Crystal record: HfAuAl (P-62m)

The starting structure is a calculated one from the Alexandria database (agm002250019).

We optimised the atoms and lattice with plane-wave r2SCAN in our DFT code, keeping the symmetry. We then ran the hybrid HSE06 (our DFT code) on the result. For comparison we relaxed it with PBEsol (our DFT code) and the machine-learned potential MACE-MPA-0.

Computing times, on virtual CPUs of a shared AMD EPYC server
Method | k-points | One run
r2SCAN (our DFT code) | 5×5×7 | 57 s on 1 CPU
r2SCAN (VASP) | 5×5×7 | not given
PBEsol (our DFT code) | 5×5×7 | 27 s on 1 CPU
v2-sregTM (VASP) | 5×5×7 | not given
r2SCAN+D3(BJ)-ATM (our DFT code) | 5×5×7 | 38 s on 1 CPU
HSE06 (our DFT code) | 5×5×7 | 2 min on 6 CPUs
MACE-MPA-0 | n/a | under 1 s on 1 CPU
One run is the wall time to compute the 9-atom cell from scratch, at fixed geometry with those k-points, plus any analysis of its bands, orbitals and charges, which differs between methods.

HSE06 tends to make a metal's bands too wide and its moments too large, so a GGA is often nearer to measurement. The density of states is a broadened average over interpolated bands, and can be 20% or more from the value at the Fermi level itself.

Formation energy (eV/atom): r2SCAN gives −0.629, PBEsol gives −0.604, MACE-MPA-0 gives −0.558
Volume per atom (Å³): r2SCAN gives 18.15, PBEsol gives 17.91, MACE-MPA-0 gives 18.28
Bulk modulus (GPa): PBEsol gives 152, MACE-MPA-0 gives 152
Density of states at E_F (states/eV per atom): r2SCAN gives 0.32, HSE06 gives 0.24, PBEsol gives 0.35
Shear modulus (GPa): PBEsol gives 70, MACE-MPA-0 gives 52
Debye temperature from elasticity (K): PBEsol gives 302, MACE-MPA-0 gives 263
Highest phonon at Γ (cm⁻¹): PBEsol gives 338, MACE-MPA-0 gives 310

It has no band gap in r2SCAN, and the states at the Fermi level are mainly Hf d. It has none in HSE06 either.

At 0 K, PBEsol finds no imaginary vibration at the zone centre.

{"space_group": "P-62m (No. 189)", "abc_angstrom": [6.777, 6.777, 4.108], "angles": [90, 90, 120], "sites": [["Al", "3g", 0, 0.7506, 0.5], ["Hf", "3f", 0, 0.4193, 0], ["Au", "1a", 0, 0, 0], ["Au", "2d", 0.3333, 0.6667, 0.5]]}